Relaxed structures: AgCuAl

A uniaxial stress strained AgCuAl along [0001]. Positive strain is tensile. The atoms and the rest of the lattice relaxed, so that the only stress is the imposed one.

AgCuAl (P3m1), -2.4% uniaxial strain along [0001], relaxed in PBEsol (GPAW):
{"group": "P3m1", "cell": {"a": 2.832, "c": 6.255}, "sites": [["Ag", "1c", "2/3", "1/3", 0.6633], ["Al", "1a", 0, 0, 0.0154], ["Cu", "1b", "1/3", "2/3", 0.3212]]}

AgCuAl (P3m1), -1.2% uniaxial strain along [0001], relaxed in PBEsol (GPAW):
{"group": "P3m1", "cell": {"a": 2.82, "c": 6.331}, "sites": [["Ag", "1c", "2/3", "1/3", 0.6632], ["Al", "1a", 0, 0, 0.0155], ["Cu", "1b", "1/3", "2/3", 0.3213]]}

AgCuAl (P3m1), +1.2% uniaxial strain along [0001], relaxed in PBEsol (GPAW):
{"group": "P3m1", "cell": {"a": 2.8, "c": 6.485}, "sites": [["Ag", "1c", "2/3", "1/3", 0.6627], ["Al", "1a", 0, 0, 0.0158], ["Cu", "1b", "1/3", "2/3", 0.3215]]}

AgCuAl (P3m1), +2.4% uniaxial strain along [0001], relaxed in PBEsol (GPAW):
{"group": "P3m1", "cell": {"a": 2.792, "c": 6.562}, "sites": [["Ag", "1c", "2/3", "1/3", 0.6624], ["Al", "1a", 0, 0, 0.016], ["Cu", "1b", "1/3", "2/3", 0.3216]]}

AgCuAl (P3m1), +2.4% uniaxial strain along [0001], other dimensions held, relaxed in PBEsol (GPAW):
{"group": "P3m1", "cell": {"a": 2.81, "c": 6.562}, "sites": [["Ag", "1c", "2/3", "1/3", 0.6624], ["Al", "1a", 0, 0, 0.0161], ["Cu", "1b", "1/3", "2/3", 0.3215]]}
